Relaxed structures: Pt3Ni4

In Pt3Ni4, the spins of the Ni atoms were started parallel, alternating in sign from one plane of Ni to the next, or absent. Indices refer to the conventional cell of the ordered crystal (Immm). On the cubic axes of the simpler crystal in which Ni and Pt aren't told apart, (010) is of the type {100} and (110) is of the type {111}. The atoms, the lattice and the sizes of the moments relaxed in each state.

Pt3Ni4 (Immm), spins ferromagnetic, relaxed in PBEsol (VASP):
{"group": "Immm", "cell": {"a": 2.658, "b": 3.569, "c": 18.457}, "sites": [["Ni", "4i", 0, 0, 0.2833], ["Ni", "4i", 0, 0, 0.4268], ["Pt", "2a", 0, 0, 0], ["Pt", "4i", 0, 0, 0.1462]]}

Pt3Ni4 (Immm), spins alternating (010) planes, relaxed in r2SCAN (VASP):
{"group": "Immm", "cell": {"a": 2.69, "b": 3.622, "c": 18.472}, "sites": [["Ni", "4i", 0, 0, 0.2853], ["Ni", "4i", 0, 0, 0.4266], ["Pt", "2a", 0, 0, 0], ["Pt", "4i", 0, 0, 0.1466]]}

Pt3Ni4 (Immm), spins alternating (010) planes, relaxed in PBEsol (VASP):
{"group": "Immm", "cell": {"a": 2.658, "b": 3.555, "c": 18.455}, "sites": [["Ni", "4i", 0, 0, 0.2832], ["Ni", "4i", 0, 0, 0.4269], ["Pt", "2a", 0, 0, 0], ["Pt", "4i", 0, 0, 0.1461]]}

Pt3Ni4 (started in Immm), spins alternating (110) planes, relaxed in r2SCAN (VASP):
{"group": "C2/m", "cell": {"a": 4.493, "b": 18.478, "c": 2.692, "beta": 126.7}, "sites": [["Ni", "4g", 0, 0.2836, 0], ["Ni", "4g", 0, 0.4267, 0], ["Pt", "2a", 0, 0, 0], ["Pt", "4g", 0, 0.1463, 0]]}

Pt3Ni4 (Immm), spins alternating (110) planes, relaxed in PBEsol (VASP):
{"group": "Immm", "cell": {"a": 2.666, "b": 3.529, "c": 18.474}, "sites": [["Ni", "4i", 0, 0, 0.283], ["Ni", "4i", 0, 0, 0.427], ["Pt", "2a", 0, 0, 0], ["Pt", "4i", 0, 0, 0.146]]}

Pt3Ni4 (Immm), no spin, relaxed in r2SCAN (VASP):
{"group": "Immm", "cell": {"a": 2.684, "b": 3.531, "c": 18.642}, "sites": [["Ni", "4i", 0, 0, 0.2827], ["Ni", "4i", 0, 0, 0.4269], ["Pt", "2a", 0, 0, 0], ["Pt", "4i", 0, 0, 0.1462]]}

Pt3Ni4 (Immm), no spin, relaxed in PBEsol (VASP):
{"group": "Immm", "cell": {"a": 2.663, "b": 3.535, "c": 18.473}, "sites": [["Ni", "4i", 0, 0, 0.283], ["Ni", "4i", 0, 0, 0.4269], ["Pt", "2a", 0, 0, 0], ["Pt", "4i", 0, 0, 0.1461]]}
